Relaxed structures from a DFT study of B on Si's site in Si3N4 (P63/m)

They can include metastable forms, forms that only their symmetry keeps from distorting, and reference structures, such as a clean host or a free molecule. Many lattices were held, and may come from another functional.

A supercell with the defect (1 B, 48 N and 35 Si atoms, charge -1), relaxed in r2SCAN:
84
Lattice="3.8027 -6.5864 5.8111 -7.6053 0 5.8111 -3.8027 -6.5864 -5.8111" pbc="T T T"
N -2.788 -8.757 -2.184
N -6.171 -6.36 -2.2
N -2.429 -4.62 -2.177
N -4.824 -4.394 -0.76
Si -3.59 -9.259 -0.725
N -5.182 -8.555 -0.734
N -9.03 -6.781 -0.721
N -1.397 -6.81 -0.721
Si -6.228 -5.416 -0.743
Si -1.594 -5.087 -0.733
N -1.371 -1.973 -0.721
N -0.956 -10.962 -0.629
B -0.184 -10.494 0.726
N -0.016 -8.896 0.725
N -7.608 -8.778 0.725
N -2.809 -8.739 0.724
Si -6.013 -8.1 0.722
Si -1.348 -7.809 0.723
Si -8.994 -7.736 0.727
N -6.192 -6.373 0.715
N -2.434 -4.629 0.72
Si -4.016 -3.912 0.704
N -3.802 -2.194 0.728
Si -2.211 -1.51 0.726
Si -2.347 -11.974 2.149
N -0.957 -10.959 2.08
Si -9.248 -5.044 2.146
Si -5.375 -11.646 2.191
N -3.78 -10.976 2.18
Si -3.588 -9.258 2.175
N -5.178 -8.554 2.177
N -9.028 -6.782 2.172
N -1.396 -6.811 2.168
Si -6.237 -5.424 2.174
Si 1.393 -5.442 2.187
Si -1.591 -5.088 2.17
N -7.625 -4.392 2.17
N -4.824 -4.406 2.172
N 0.001 -4.402 2.175
Si -7.405 -2.677 2.178
Si 0.208 -2.684 2.18
N -1.377 -1.975 2.177
N -6.223 -11.191 3.632
Si -0.207 -10.49 3.562
N -7.606 -8.773 3.619
N -2.788 -8.755 3.634
N 0.01 -8.768 3.64
Si -6.017 -8.106 3.631
Si 1.598 -8.091 3.639
Si -8.986 -7.737 3.626
Si -1.377 -7.743 3.631
N -6.191 -6.377 3.628
N -2.424 -4.626 3.628
Si -4.011 -3.913 3.634
N -6.587 -2.183 3.633
N -3.804 -2.189 3.637
Si -2.21 -1.502 3.625
Si -5.191 -1.147 3.639
Si -7.814 -10.495 3.698
N 1.443 -6.362 3.656
Si -5.442 -11.626 5.119
N -3.82 -10.977 5.094
Si -3.601 -9.261 5.085
N -5.182 -8.555 5.083
N -1.413 -6.791 5.086
Si -6.222 -5.449 5.097
Si 1.456 -5.389 5.113
Si -1.572 -5.065 5.086
N -7.604 -4.403 5.087
N -4.815 -4.421 5.098
N 0.02 -4.39 5.082
Si -7.397 -2.686 5.086
N -6.309 -11.151 6.538
N -2.787 -8.761 6.539
Si -6.064 -8.174 6.541
Si -1.383 -7.739 6.54
N -6.21 -6.415 6.547
N 1.416 -6.38 6.537
N -2.413 -4.61 6.542
N -6.586 -2.187 6.538
Si -4.006 -3.913 6.559
N -5.18 -8.556 7.998
N -1.416 -6.79 7.994
N -4.814 -4.411 8.016

A supercell with the defect (1 B, 120 N and 89 Si atoms, charge -1), relaxed in r2SCAN:
210
Lattice="0 -13.1728 0 -11.408 -6.5864 0 0 0 -14.5277" pbc="T T T"
N -10.114 -17.74 -13.801
N -6.587 -15.352 -13.801
Si -9.868 -14.77 -13.801
Si -5.185 -14.33 -13.801
N -10.021 -13.011 -13.801
N -2.389 -12.971 -13.801
N -6.216 -11.198 -13.801
Si -7.809 -10.505 -13.801
B -0.187 -10.497 -13.801
N -0.018 -8.902 -13.801
N -10.39 -8.777 -13.801
N -7.611 -8.785 -13.802
N -2.811 -8.739 -13.801
Si -6.016 -8.109 -13.801
Si -1.348 -7.814 -13.801
Si -8.996 -7.739 -13.801
N -6.2 -6.383 -13.801
N -2.435 -4.631 -13.801
Si -4.017 -3.916 -13.801
N -3.803 -2.2 -13.802
Si -2.211 -1.513 -13.801
Si -9.25 -18.216 -12.384
N -7.626 -17.568 -12.357
Si -7.404 -15.853 -12.352
Si -10.029 -12.042 -12.358
Si -2.346 -11.978 -12.38
Si -5.371 -11.651 -12.35
N -8.622 -11.015 -12.354
N -0.959 -10.963 -12.448
Si -11.201 -9.274 -12.351
Si -3.588 -9.261 -12.353
N -9.03 -6.783 -12.356
N -1.394 -6.813 -12.359
Si -6.243 -5.428 -12.351
Si -1.591 -5.093 -12.356
N -0.001 -4.405 -12.351
N -1.375 -1.978 -12.351
N -8.982 -15.147 -12.346
N -5.215 -13.38 -12.349
N -3.78 -10.979 -12.347
N -5.183 -8.563 -12.346
N -4.831 -4.41 -12.347
Si -0.21 -10.493 -10.968
N -10.033 -17.782 -10.899
N -11.404 -15.361 -10.887
N -6.586 -15.352 -10.898
N -3.797 -15.363 -10.895
Si -9.816 -14.696 -10.898
Si -5.185 -14.329 -10.9
N -9.993 -12.969 -10.892
N -2.364 -12.947 -10.915
N -6.224 -11.2 -10.899
Si -7.814 -10.502 -10.903
N -10.391 -8.766 -10.899
N -7.612 -8.782 -10.9
N -2.789 -8.752 -10.895
Si -6.018 -8.106 -10.899
Si -8.994 -7.734 -10.907
Si -1.376 -7.745 -10.901
N -6.2 -6.38 -10.896
N -2.43 -4.628 -10.902
Si -4.01 -3.91 -10.901
Si -2.205 -1.5 -10.905
Si -9.202 -18.235 -9.456
Si -2.406 -12.005 -9.46
N -1.012 -10.981 -9.472
N -7.605 -17.562 -9.442
Si -7.395 -15.846 -9.445
N -8.976 -15.137 -9.44
N -5.212 -13.378 -9.445
Si -10.025 -12.016 -9.447
Si -5.39 -11.651 -9.446
N -8.62 -10.997 -9.445
N -3.8 -10.975 -9.442
Si -11.2 -9.258 -9.447
Si -3.592 -9.258 -9.447
N -5.181 -8.554 -9.443
N -9.019 -6.79 -9.447
N -1.409 -6.791 -9.444
Si -6.224 -5.428 -9.446
Si -1.592 -5.069 -9.448
N -4.819 -4.408 -9.444
N -0.001 -4.389 -9.443
N -1.375 -1.963 -9.446
N -10.034 -17.788 -7.994
N -11.407 -15.362 -7.988
N -3.8 -15.363 -7.989
N -6.585 -15.347 -7.99
Si -9.816 -14.688 -7.992
Si -5.184 -14.325 -7.992
N -9.997 -12.962 -7.99
N -2.385 -12.955 -7.997
N -6.229 -11.202 -7.991
Si -7.813 -10.496 -7.993
Si -0.21 -10.494 -8.008
N -10.391 -8.759 -7.991
N -7.606 -8.778 -7.99
N -2.787 -8.756 -7.991
Si -6.014 -8.102 -7.992
Si -8.989 -7.737 -7.994
Si -1.381 -7.739 -7.992
N -6.194 -6.376 -7.99
N -2.427 -4.614 -7.992
Si -4.011 -3.907 -7.992
Si -2.209 -1.508 -7.994
Si -9.202 -18.236 -6.537
N -7.607 -17.561 -6.538
Si -7.396 -15.844 -6.538
N -8.978 -15.136 -6.537
N -5.211 -13.376 -6.537
Si -10.025 -12.013 -6.538
Si -2.413 -12.009 -6.538
Si -5.392 -11.65 -6.537
N -8.621 -10.993 -6.537
N -3.801 -10.974 -6.538
N -1.013 -10.988 -6.537
Si -11.2 -9.255 -6.538
Si -3.592 -9.257 -6.538
N -5.179 -8.553 -6.538
N -9.017 -6.79 -6.537
N -1.411 -6.789 -6.537
Si -6.224 -5.426 -6.538
Si -1.591 -5.065 -6.537
N -4.819 -4.406 -6.537
N 0 -4.386 -6.538
N -1.375 -1.96 -6.538
N -10.034 -17.788 -5.08
N -11.407 -15.362 -5.086
N -3.8 -15.363 -5.085
N -6.585 -15.347 -5.085
Si -9.816 -14.688 -5.083
Si -5.184 -14.325 -5.083
N -9.997 -12.962 -5.085
N -2.385 -12.955 -5.078
N -6.229 -11.202 -5.084
Si -7.813 -10.496 -5.082
Si -0.21 -10.494 -5.067
N -10.391 -8.759 -5.084
N -7.606 -8.778 -5.084
N -2.787 -8.756 -5.085
Si -6.014 -8.102 -5.084
Si -8.989 -7.737 -5.081
Si -1.381 -7.739 -5.083
N -6.194 -6.376 -5.085
N -2.427 -4.614 -5.083
Si -4.011 -3.907 -5.083
Si -2.209 -1.508 -5.081
Si -9.203 -18.235 -3.619
N -7.605 -17.562 -3.633
Si -7.395 -15.846 -3.63
N -8.976 -15.137 -3.635
N -5.212 -13.378 -3.63
Si -10.025 -12.016 -3.628
Si -2.406 -12.005 -3.615
Si -5.39 -11.651 -3.629
N -8.62 -10.997 -3.63
N -3.8 -10.975 -3.633
N -1.012 -10.981 -3.603
Si -11.2 -9.258 -3.628
Si -3.592 -9.258 -3.628
N -5.181 -8.554 -3.632
N -9.019 -6.79 -3.628
N -1.409 -6.791 -3.631
Si -6.224 -5.428 -3.629
Si -1.592 -5.069 -3.627
N -4.819 -4.408 -3.631
N -0.001 -4.389 -3.632
N -1.375 -1.963 -3.629
N -10.033 -17.782 -2.176
N -11.404 -15.361 -2.188
N -6.586 -15.352 -2.177
N -3.797 -15.363 -2.18
Si -9.816 -14.696 -2.177
Si -5.185 -14.329 -2.175
N -9.993 -12.969 -2.183
N -2.364 -12.947 -2.16
N -6.224 -11.2 -2.176
Si -7.814 -10.502 -2.171
N -10.391 -8.766 -2.176
N -7.612 -8.782 -2.175
N -2.789 -8.752 -2.18
Si -6.018 -8.106 -2.176
Si -8.994 -7.734 -2.168
Si -1.376 -7.745 -2.174
N -6.2 -6.38 -2.179
N -2.43 -4.628 -2.172
Si -4.01 -3.91 -2.174
Si -2.205 -1.5 -2.17
Si -0.21 -10.493 -2.106
Si -9.25 -18.216 -0.69
N -7.626 -17.568 -0.717
Si -7.404 -15.853 -0.723
N -8.982 -15.147 -0.729
N -5.216 -13.38 -0.726
Si -10.029 -12.042 -0.716
Si -2.346 -11.978 -0.695
Si -5.371 -11.651 -0.725
N -8.622 -11.015 -0.721
N -3.78 -10.979 -0.728
Si -11.201 -9.274 -0.724
Si -3.588 -9.261 -0.722
N -5.183 -8.563 -0.729
N -9.03 -6.783 -0.719
N -1.394 -6.813 -0.716
Si -6.243 -5.428 -0.724
Si -1.591 -5.093 -0.719
N -4.831 -4.41 -0.727
N -0.001 -4.405 -0.724
N -1.375 -1.978 -0.724
N -0.959 -10.963 -0.627

A supercell with the defect (1 B, 48 N and 35 Si atoms, charge -1), relaxed in HSE06:
84
Lattice="3.7991 -6.5802 5.8041 -7.5982 0 5.8041 -3.7991 -6.5802 -5.8041" pbc="T T T"
N -2.785 -8.747 -2.181
N -6.165 -6.353 -2.198
N -2.428 -4.614 -2.174
N -4.821 -4.388 -0.76
Si -3.585 -9.249 -0.724
N -5.177 -8.547 -0.733
N -9.022 -6.772 -0.72
N -1.394 -6.802 -0.719
Si -6.224 -5.41 -0.742
Si -1.594 -5.079 -0.732
N -1.369 -1.971 -0.72
N -0.954 -10.951 -0.625
B -0.185 -10.484 0.725
N -0.017 -8.89 0.725
N -7.601 -8.768 0.724
N -2.807 -8.727 0.723
Si -6.008 -8.093 0.722
Si -1.344 -7.801 0.722
Si -8.985 -7.726 0.726
N -6.187 -6.366 0.714
N -2.433 -4.623 0.72
Si -4.015 -3.906 0.703
N -3.799 -2.19 0.728
Si -2.209 -1.509 0.725
Si -2.345 -11.962 2.146
N -0.955 -10.948 2.075
Si -9.241 -5.036 2.144
Si -5.37 -11.631 2.189
N -3.775 -10.964 2.178
Si -3.583 -9.248 2.173
N -5.173 -8.545 2.174
N -9.02 -6.772 2.17
N -1.394 -6.803 2.166
Si -6.233 -5.419 2.171
Si 1.39 -5.438 2.185
Si -1.59 -5.081 2.167
N -7.618 -4.387 2.167
N -4.822 -4.401 2.17
N 0 -4.397 2.173
Si -7.396 -2.674 2.176
Si 0.21 -2.681 2.177
N -1.375 -1.973 2.175
N -6.218 -11.178 3.628
Si -0.209 -10.478 3.557
N -7.6 -8.764 3.614
N 0.01 -8.758 3.636
N -2.784 -8.745 3.63
Si -6.011 -8.1 3.627
Si 1.597 -8.084 3.635
Si -8.977 -7.727 3.621
Si -1.374 -7.734 3.627
N -6.186 -6.371 3.623
N -2.424 -4.619 3.624
Si -4.009 -3.908 3.63
N -6.58 -2.179 3.629
N -3.801 -2.185 3.633
Si -2.208 -1.501 3.621
Si -5.185 -1.143 3.635
Si -7.809 -10.483 3.696
N 1.443 -6.356 3.652
Si -5.439 -11.611 5.113
N -3.817 -10.965 5.089
Si -3.596 -9.252 5.079
N -5.176 -8.547 5.077
N -1.413 -6.782 5.08
Si -6.218 -5.445 5.092
Si 1.455 -5.383 5.108
Si -1.571 -5.057 5.08
N -7.597 -4.398 5.081
N -4.812 -4.417 5.092
N 0.021 -4.384 5.076
Si -7.388 -2.683 5.08
N -6.306 -11.136 6.53
N -2.783 -8.751 6.531
Si -6.059 -8.169 6.534
Si -1.381 -7.729 6.532
N -6.207 -6.41 6.54
N 1.414 -6.374 6.53
N -2.411 -4.602 6.534
N -6.579 -2.183 6.53
Si -4.004 -3.907 6.552
N -5.174 -8.547 7.988
N -1.416 -6.781 7.985
N -4.811 -4.406 8.008

A supercell with the defect (1 B, 48 N and 35 Si atoms, charge -1), relaxed in PBEsol:
84
Lattice="3.8129 -6.6042 5.8211 -7.6259 0 5.8211 -3.8129 -6.6042 -5.8211" pbc="T T T"
N -2.785 -8.777 -2.187
N -6.189 -6.384 -2.206
N -2.444 -4.624 -2.18
N -4.849 -4.404 -0.764
Si -3.587 -9.283 -0.726
N -5.19 -8.587 -0.736
N -9.052 -6.786 -0.721
N -1.395 -6.818 -0.721
Si -6.254 -5.438 -0.745
Si -1.603 -5.089 -0.734
N -1.368 -1.987 -0.722
N -0.963 -10.989 -0.619
B -0.194 -10.522 0.727
N -0.019 -8.93 0.727
N -7.629 -8.8 0.726
N -2.809 -8.754 0.725
Si -6.025 -8.133 0.724
Si -1.341 -7.822 0.724
Si -9.011 -7.746 0.728
N -6.212 -6.399 0.716
N -2.449 -4.633 0.721
Si -4.04 -3.919 0.705
N -3.813 -2.198 0.73
Si -2.213 -1.524 0.727
N -0.964 -10.985 2.073
Si -9.279 -5.044 2.149
Si -2.356 -12.011 2.151
Si -5.393 -11.663 2.195
N -3.787 -11.004 2.185
Si -3.585 -9.284 2.179
N -5.186 -8.585 2.181
N -9.05 -6.786 2.176
N -1.394 -6.819 2.171
Si 1.388 -5.467 2.191
Si -6.263 -5.447 2.178
Si -1.6 -5.09 2.173
N -7.647 -4.403 2.173
N -4.85 -4.418 2.176
N 0 -4.414 2.179
Si -7.413 -2.685 2.182
Si 0.22 -2.693 2.184
N -1.374 -1.988 2.181
N -6.247 -11.21 3.639
Si -0.221 -10.514 3.566
N -7.628 -8.796 3.624
N -2.785 -8.775 3.641
N 0.01 -8.79 3.647
Si -6.029 -8.14 3.638
Si 1.607 -8.122 3.647
Si -1.373 -7.753 3.638
Si -9.003 -7.746 3.632
N -6.212 -6.404 3.634
N -2.439 -4.629 3.635
Si -4.035 -3.921 3.641
N -6.594 -2.186 3.64
N -3.815 -2.193 3.644
Si -2.212 -1.515 3.631
Si -5.198 -1.139 3.646
Si -7.848 -10.52 3.708
N 1.447 -6.387 3.665
Si -5.463 -11.643 5.13
N -3.832 -11.006 5.104
Si -3.599 -9.287 5.094
N -5.19 -8.586 5.093
N -1.415 -6.797 5.095
Si -6.248 -5.475 5.107
Si 1.457 -5.408 5.124
Si -1.58 -5.065 5.094
N -7.625 -4.415 5.096
N -4.839 -4.436 5.108
N 0.022 -4.401 5.091
Si -7.405 -2.695 5.095
N -6.339 -11.167 6.55
N 1.416 -6.405 6.549
N -6.593 -2.19 6.55
N -2.783 -8.781 6.55
Si -6.08 -8.211 6.554
Si -1.379 -7.749 6.552
N -6.234 -6.445 6.56
N -2.425 -4.61 6.554
Si -4.029 -3.92 6.572
N -5.188 -8.586 8.012
N -1.418 -6.796 8.009
N -4.838 -4.424 8.033
